CsRb2Br3F6 (C2/m)

CsRb2Br3F6 was derived from RbBrF2 (R-3m) by replacing 33.3% of the Rb by Cs in an ordered pattern.

How was it computed?
PBEsol: plane-wave DFT (our DFT code), gave the structure
HSE06: hybrid DFT (our DFT code), relaxed for itself
r2SCAN: meta-GGA DFT (our DFT code), relaxed for itself

Computing times, on virtual CPUs of a shared AMD EPYC server
Method | k-points | One run
PBEsol (our DFT code) | 4×4×4 | 40 s on 1 CPU
r2SCAN (our DFT code) | 4×4×4 | 48 s on 1 CPU
mBEEF (VASP) | 4×4×4 | not given
r2SCANh (our DFT code) | 3×3×3 | 64 s on 2 CPUs
HSE06 (our DFT code) | 3×3×3 | 50 s on 2 CPUs
One run is the wall time to compute the 12-atom cell from scratch, at fixed geometry with those k-points, plus any analysis of its bands, orbitals and charges, which differs between methods. Semilocal runs correct the energies, forces and stresses of r2SCANh (our DFT code) and HSE06 (our DFT code) for a coarse k-mesh, and a single run's time leaves them out.

The formation energy's elemental references include the Br2 molecule. The HSE06 k-mesh is coarse, which can put its gap about 0.05 eV off.

What does the calculation predict?
Property | PBEsol | HSE06 | r2SCAN
Band gap (eV) | 2.95 | 4.72 | 3.51
Formation energy (eV/atom) | −1.841 | −1.817 | −1.924
Volume per atom (Å³) | 28.20 | 29.34 | 28.35
Harmonic-mean electron mass (m_e) | 1.096 | 0.949 | 1.172
Harmonic-mean hole mass (m_e) | 2.96 | 3.22 | 3.16
Long-wavelength refractive index | 1.48 | n/a | 1.46

In PBEsol the gap is indirect; the valence edge is mainly Br p and F p; the conduction edge is mainly Br p and F p. The machine-learned potential PET-MAD-S 1.6 has no result, as it relaxes the crystal to another structure.

What is known of its stability?
At 0 K, PBEsol finds almost no stiffness against one strain.

Where are the atoms?
data_CsRb2Br3F6
_symmetry_space_group_name_H-M 'C2/m'
_symmetry_Int_Tables_number 12
_cell_length_a 8.082
_cell_length_b 13.993
_cell_length_c 6.556
_cell_angle_alpha 90
_cell_angle_beta 114.07
_cell_angle_gamma 90
loop_
_atom_site_label
_atom_site_fract_x
_atom_site_fract_y
_atom_site_fract_z
F1 0.3816 0.3268 0.1702
F2 0.4057 0 0.1706
Br1 0 0.1729 0.5
Br2 0 0.5 0.5
Cs1 0 0 0
Rb1 0 0.3331 0

Cs has 6 F at 2.98 to 3.00 Å; Rb has 6 F at 2.82 to 2.83 Å.